Relaxed structures: Li2TaNbO6

One point defect at a time was put into Li2TaNbO6: Li vacancy (site 2 of 2); O vacancy (site 2 of 2); Ta vacancy. The perfect cell has 40 atoms. Its lattice was held, and the atoms relaxed.

A neutral Li vacancy (site 2 of 2) in Li2TaNbO6 (R3), 40-atom cell, spin-polarized, relaxed in PBEsol (VASP):
{"group": "R3", "cell": {"a": 10.276, "c": 13.793}, "sites": [["Li", "3a", 0, 0, 0.2796], ["Li", "9b", 0.0025, 0.5014, 0.7828], ["Li", "9b", 0.0049, 0.5037, 0.2854], ["Nb", "3a", 0, 0, 0.5007], ["Nb", "9b", 0.0067, 0.5025, 0.5002], ["O", "9b", 0.0024, 0.3122, 0.7361], ["O", "9b", 0.0032, 0.6898, 0.2341], ["O", "9b", 0.0058, 0.1909, 0.2334], ["O", "9b", 0.0105, 0.8049, 0.7316], ["O", "9b", 0.0154, 0.1643, 0.9064], ["O", "9b", 0.0163, 0.8572, 0.4011], ["O", "9b", 0.1693, 0.1447, 0.0709], ["O", "9b", 0.1721, 0.0253, 0.5685], ["Ta", "3a", 0, 0, 0.9972], ["Ta", "9b", 0.0036, 0.5018, 0.9981]]}

A neutral O vacancy (site 2 of 2) in Li2TaNbO6 (R3), 40-atom cell, relaxed in PBEsol (VASP):
39
Lattice="5.1379 -2.9664 4.5976 -5.1379 -2.9664 4.5976 0 -5.9328 -4.5976" pbc="T T T"
Nb -2.547 -7.415 -2.285
O 0.938 -7.628 -1.36
O -1.902 -5.901 -1.345
O 0.993 -4.281 -1.348
Li 0.011 -5.948 -0.676
Ta -5.124 -8.885 0.005
Ta 2.547 -4.446 0.008
O 1.662 -9.164 0.906
O -3.477 -9.098 0.939
O 4.485 -7.353 0.939
O 1.527 -5.745 0.92
O 1.931 -2.895 0.94
O -0.624 -7.389 0.964
O -3.555 -5.808 0.958
O -0.984 -1.308 0.954
Li 2.519 -7.429 1.535
Li -2.567 -7.42 1.602
Li 0.052 -2.875 1.639
Nb -2.551 -10.378 2.307
Nb -0.065 -5.912 2.31
Nb 5.116 -5.931 2.328
O 0.937 -10.585 3.24
O -1.934 -8.834 3.235
O 1.067 -7.279 3.161
O -1.688 -6.111 3.216
O -4.506 -4.386 3.231
O 0.617 -4.38 3.172
O -1.553 -2.83 3.235
O 3.545 -6.152 3.329
O 3.578 -2.789 3.25
Li -0.041 -8.92 3.92
Li -2.589 -4.435 3.919
Li 2.573 -4.443 3.954
Ta 2.458 -7.458 4.548
Ta -0.011 -2.966 4.593
O -0.924 -7.628 5.535
O -0.994 -4.301 5.544
O 1.982 -5.937 5.572
Li 0.016 -5.942 6.223
